Relaxed structures: InAl3P4

One point defect at a time was put into InAl3P4: In-on-P antisite (site 1 of 4); H interstitial. The perfect cell has 32 atoms. Its lattice was held, and the atoms relaxed.

InAl3P4 (Pm), relaxed in r2SCAN:
{"group": "Pm", "cell": {"a": 6.475, "b": 3.936, "c": 6.824, "beta": 90.06}, "sites": [["Al", "1a", 0.4997, 0, 0.171], ["Al", "1b", 0.4996, 0.5, 0.6622], ["Al", "1b", 0.9998, 0.5, 0.3325], ["In", "1a", 0.0026, 0, 0.835], ["P", "1a", 0.3956, 0, 0.8345], ["P", "1a", 0.8685, 0, 0.183], ["P", "1b", 0.3701, 0.5, 0.3319], ["P", "1b", 0.8641, 0.5, 0.6498]]}

InAl3P4 (Pm), relaxed in r2SCAN+D3(BJ):
{"group": "Pm", "cell": {"a": 6.448, "b": 3.919, "c": 6.794, "beta": 90.07}, "sites": [["Al", "1a", 0.4997, 0, 0.1711], ["Al", "1b", 0.4994, 0.5, 0.6621], ["Al", "1b", 0, 0.5, 0.3324], ["In", "1a", 0.0028, 0, 0.8352], ["P", "1a", 0.3957, 0, 0.8346], ["P", "1a", 0.8683, 0, 0.1831], ["P", "1b", 0.37, 0.5, 0.3318], ["P", "1b", 0.864, 0.5, 0.6497]]}

A neutral In-on-P antisite (site 1 of 4) in InAl3P4 (Pm), 32-atom cell, spin-polarized, relaxed in r2SCAN:
32
Lattice="-6.4712 0 6.8204 6.4782 0 6.827 -6.4747 7.8722 -0.0033" pbc="T T T"
P -3.941 3.937 1.106
In -0.082 0 1.245
Al -3.303 1.976 2.269
P -0.968 2.015 2.415
Al -3.178 5.696 2.464
P -4.087 1.979 4.503
Al 0.029 2.009 4.52
Al -6.445 5.863 4.517
P 2.407 2.017 4.637
P -4.067 5.856 4.633
Al -3.083 0 5.402
P -0.727 0 5.472
P -7.316 3.934 5.573
P -0.841 3.939 5.576
Al 3.234 0 5.663
Al -3.217 3.881 5.665
In -3.853 0 7.851
In -0.032 0 7.899
P 2.521 0 7.941
In -6.47 3.913 7.945
P -3.938 3.935 7.93
In 0.004 3.959 7.948
Al -3.3 5.896 9.093
P -0.847 1.973 9.227
P -7.322 5.9 9.224
P -0.964 5.857 9.239
Al -3.174 2.176 9.287
P -4.083 5.893 11.327
Al 0.005 1.941 11.41
Al -6.469 5.931 11.407
P -0.866 0 12.443
Al -3.213 3.991 12.489

A neutral In-on-P antisite (site 1 of 4) in InAl3P4 (Pm), 32-atom cell, spin-polarized, relaxed in PBEsol:
32
Lattice="-6.4509 0 6.8 6.4586 0 6.8074 -6.4548 7.8591 -0.0037" pbc="T T T"
P -3.927 3.952 1.11
In -0.088 0 1.216
Al -3.292 1.982 2.25
P -0.95 2.011 2.399
Al -3.191 5.717 2.479
P -4.074 1.982 4.476
Al 0.035 2 4.511
Al -6.42 5.859 4.508
P 2.401 2.02 4.66
P -4.053 5.84 4.656
Al -3.103 0 5.37
P -0.741 0 5.459
P -7.29 3.928 5.552
P -0.836 3.931 5.556
Al 3.223 0 5.655
Al -3.204 3.859 5.657
In -3.805 0 7.833
In -0.031 0 7.874
P 2.513 0 7.922
In -6.444 3.913 7.915
P -3.923 3.907 7.914
In 0.011 3.946 7.919
Al -3.288 5.877 9.054
P -0.851 1.969 9.191
P -0.947 5.848 9.203
P -7.306 5.89 9.187
Al -3.187 2.142 9.283
P -4.07 5.877 11.28
Al 0.009 1.944 11.367
Al -6.446 5.915 11.363
P -0.856 0 12.395
Al -3.2 4 12.461

A neutral In-on-P antisite (site 1 of 4) in InAl3P4 (Pm), 32-atom cell, spin-polarized, relaxed in r2SCAN+D3(BJ):
32
Lattice="-6.4442 0 6.7903 6.4522 0 6.7978 -6.4482 7.8382 -0.0038" pbc="T T T"
P -3.925 3.923 1.101
In -0.077 0 1.239
Al -3.292 1.969 2.258
P -0.964 2.007 2.404
Al -3.168 5.675 2.456
P -4.071 1.971 4.483
Al 0.032 2.001 4.5
Al -6.417 5.837 4.496
P 2.398 2.008 4.622
P -4.05 5.83 4.619
Al -3.07 0 5.373
P -0.724 0 5.445
P -7.286 3.917 5.547
Al 3.221 0 5.641
Al -3.203 3.862 5.641
P -0.838 3.922 5.55
In -3.827 0 7.816
In -0.031 0 7.861
P 2.511 0 7.907
In -6.443 3.897 7.908
P -3.921 3.915 7.895
In 0.006 3.941 7.912
Al -3.288 5.869 9.052
P -0.845 1.962 9.187
P -0.96 5.831 9.198
P -7.293 5.876 9.183
Al -3.164 2.163 9.251
P -4.067 5.867 11.277
Al 0.006 1.933 11.361
Al -6.442 5.906 11.357
P -0.861 0 12.391
Al -3.199 3.977 12.435

A neutral H interstitial in InAl3P4 (Pm), 32-atom cell, relaxed in r2SCAN:
33
Lattice="-6.4712 0 6.8204 6.4782 0 6.827 -6.4747 7.8722 -0.0033" pbc="T T T"
P -3.872 3.908 1.04
In 0.069 0.091 1.09
Al -3.188 1.964 2.243
Al -3.29 5.872 2.23
P -0.833 2.07 2.341
P -4.023 1.966 4.492
Al 0.062 1.978 4.49
P 2.457 1.955 4.491
Al -6.43 5.903 4.483
P -4.039 5.891 4.505
P -0.806 0.004 5.482
P -7.279 3.939 5.496
P -0.796 3.931 5.523
Al -3.184 3.928 5.596
Al -9.669 7.869 5.583
Al -3.163 7.863 5.568
In 0.122 0.064 7.821
P -3.831 3.916 7.893
In -6.387 4.041 7.874
In 0.063 3.969 7.898
P -10.338 7.866 7.876
P -3.825 7.861 7.875
Al -3.159 1.938 9.07
P -0.806 1.991 9.149
Al -3.167 5.892 9.055
P -0.81 5.958 9.142
P -7.428 6.148 9.27
H -8.088 7.352 9.895
Al 0.063 1.967 11.319
P -4.012 5.894 11.306
Al -6.395 5.901 11.382
P -0.776 0.015 12.372
Al -3.18 3.924 12.4

A neutral H interstitial in InAl3P4 (Pm), 32-atom cell, relaxed in PBEsol:
33
Lattice="-6.4509 0 6.8 6.4586 0 6.8074 -6.4548 7.8591 -0.0037" pbc="T T T"
P -3.861 3.894 1.034
In 0.069 0.106 1.085
Al -3.182 1.952 2.235
Al -3.29 5.856 2.224
P -0.83 2.081 2.331
P 2.451 1.948 4.481
P -4.007 1.959 4.48
Al 0.064 1.97 4.479
Al -6.407 5.889 4.469
P -4.023 5.876 4.495
P -7.253 3.929 5.482
P -0.793 3.92 5.51
Al -3.149 7.845 5.542
P -7.258 7.858 5.46
Al -3.175 3.917 5.582
Al -9.64 7.851 5.565
In 0.127 0.066 7.792
P -3.81 7.84 7.845
P -3.825 3.901 7.874
In 0.064 3.968 7.875
In -6.371 4.055 7.854
P -10.308 7.848 7.852
Al -3.149 1.923 9.047
Al -3.157 5.875 9.026
P -0.798 1.988 9.117
P -0.802 5.959 9.107
P -7.411 6.156 9.246
H -8.078 7.381 9.891
Al 0.067 1.96 11.286
Al -6.371 5.885 11.349
P -3.994 5.881 11.271
P -0.768 0.01 12.332
Al -3.17 3.914 12.361

A neutral H interstitial in InAl3P4 (Pm), 32-atom cell, relaxed in r2SCAN+D3(BJ):
33
Lattice="-6.4442 0 6.7903 6.4522 0 6.7978 -6.4482 7.8382 -0.0038" pbc="T T T"
P -3.855 3.889 1.034
In 0.071 0.095 1.086
Al -3.175 1.954 2.232
Al -3.278 5.845 2.22
P -0.83 2.067 2.33
P 2.447 1.945 4.472
P -4.006 1.956 4.472
Al 0.063 1.969 4.471
Al -6.402 5.876 4.464
P -4.022 5.864 4.486
P -0.803 0.003 5.457
P -7.249 3.922 5.474
P -0.793 3.914 5.499
Al -3.149 7.828 5.542
Al -3.171 3.909 5.571
Al -9.629 7.833 5.557
In 0.124 0.065 7.786
In -6.359 4.032 7.841
P -10.294 7.831 7.84
P -3.807 7.825 7.839
P -3.815 3.897 7.859
In 0.064 3.954 7.863
Al -3.146 1.927 9.031
Al -3.154 5.865 9.015
P -0.802 1.984 9.11
P -0.806 5.936 9.102
P -7.397 6.12 9.229
H -8.065 7.324 9.855
Al 0.065 1.958 11.271
Al -6.367 5.875 11.332
P -3.994 5.868 11.256
P -0.771 0.014 12.318
Al -3.166 3.906 12.345
